Orthorhombic Mg2Zn2SiGeO8 from first principles

This crystal was modelled from MgZnSiO4 (Imma; itself made from Mg2SiO4 by substitution) by replacing 50% of the Si by Ge in an ordered pattern.

How was it computed?
PBEsol: plane-wave DFT (VASP), gave the structure
HSE06: hybrid DFT (VASP), at the PBEsol geometry
SevenNet-l3i5: machine-learned potential, relaxed for itself

Computing times, on virtual CPUs of a shared server
Method | k-points | One run
PBEsol (VASP) | 6×6×6 | 3.6 min on 2 CPUs
HSE06 (VASP) | 3×3×3 | 8.8 min on 8 CPUs
SevenNet-l3i5 | n/a | 1.1 s on 1 CPU
One run is the wall time to compute the 14-atom cell from scratch, at fixed geometry with those k-points, plus any analysis of its bands, orbitals and charges, which differs between methods.

Where are the atoms?
The crystal is orthorhombic (Imm2). Its primitive cell in extended XYZ format, in Å:
14
Lattice="4.1046 -2.8866 2.9236 4.1046 2.8866 -2.9236 -4.1046 2.8866 2.9236" pbc="T T T"
O -0.068 1.381 4.385
O 2.099 2.887 0.103
O 4.037 1.505 1.462
O 2.099 2.887 2.821
O 0.007 4.314 1.462
O 2.06 0 2.91
O 0.007 1.459 1.462
O 2.06 0 0.014
Mg 4.111 0 0.004
Mg 0.006 2.887 -0.004
Ge 1.021 0 1.462
Si 3.086 2.887 1.462
Zn 6.156 1.435 1.462
Zn 6.156 -1.435 1.462

What is known of its stability?
At 0 K, SevenNet-l3i5 finds no imaginary vibration at the zone centre. Its PBEsol energy of mixing from MgZnSiO4 and MgZnGeO4 in the Imma structure is +4 meV/atom.

What does the calculation predict?
Property | Method and value
Band gap (eV) | PBEsol gives 2.43, HSE06 gives 4.44
Formation energy (eV/atom) | PBEsol gives −2.237, SevenNet-l3i5 gives −2.117
Volume per atom (Å³) | PBEsol gives 9.90, SevenNet-l3i5 gives 10.25
Bulk modulus (GPa) | SevenNet-l3i5 gives 171
Harmonic-mean electron mass (m_e) | PBEsol gives 0.300
Harmonic-mean hole mass (m_e) | PBEsol gives 1.16

In PBEsol the gap is direct; the valence edge is mainly O p and Zn d; the conduction edge is mainly O s and Zn s.